CdHgZn5S7 (R3m)

This crystal was modelled from CdHgZn5Te7 (R3m; itself made from ZnTe by substitution) by replacing Te by S.

The geometry is from r2SCAN (500 eV cutoff) under symmetry constraints. Values from the hybrid HSE06 and PBEsol follow a separate relaxation.

Computing times, on virtual CPUs of a shared Intel Xeon server
Method | k-points | One run
r2SCAN | 7×7×7 | 3.8 min on 4 CPUs
PBEsol | 7×7×7 | 3.9 min on 2 CPUs
r2SCAN+D4 | 7×7×7 | 2.7 min on 2 CPUs
CAM-B3LYP | 4×4×4 | 3.8 min on 6 CPUs
HSE06 | 4×4×4 | 2.9 min on 4 CPUs
One run is the wall time to compute the 14-atom cell from scratch, at fixed geometry with those k-points, plus any analysis of its bands, orbitals and charges, which differs between methods. Semilocal runs correct the energies, forces and stresses of CAM-B3LYP and HSE06 for a coarse k-mesh, and a single run's time leaves them out.

Spin-orbit coupling is left out of the properties listed below, though the crystal holds Hg. The formation energy's elemental references include the S8 molecule. The HSE06 k-mesh is coarse, which can put its gap about 0.1 eV off.

The crystal is trigonal (R3m). Its primitive cell in fractional coordinates:
a, b, c = 3.895, 3.895, 22.691 Å; α, β, γ = 94.92°, 90°, 120°
Zn 0.357 0.714 0.0709
Zn 0.0691 0.1381 0.2072
Zn 0.5015 0.0029 0.5044
Zn 0.2134 0.4268 0.6401
Zn 0.645 0.2901 0.9351
Cd 0.9284 0.8568 0.7852
S 0.0346 0.0693 0.1039
S 0.7466 0.4931 0.2397
S 0.4673 0.9345 0.4018
S 0.179 0.358 0.537
S 0.8911 0.7822 0.6733
S 0.6108 0.2216 0.8324
S 0.3226 0.6452 0.9678
Hg 0.7837 0.5675 0.3512

At 0 K, r2SCAN finds no imaginary vibration at the zone centre.

Property | r2SCAN | HSE06 | PBEsol
Band gap (eV) | 1.36 | 1.96 | 0.90
Formation energy (eV/atom) | −0.835 | −0.819 | −0.687
Volume per atom (Å³) | 21.19 | 21.51 | 20.76
Harmonic-mean electron mass (m_e) | 0.180 | 0.189 | n/a

In r2SCAN the gap is direct; the valence edge is mainly S p; the conduction edge is mainly Zn s and S s. CAM-B3LYP typically makes a semiconductor's gap 2.5 eV too wide. The hybrid CAM-B3LYP in a DFT program disagrees on the band gap, giving 4.59 eV.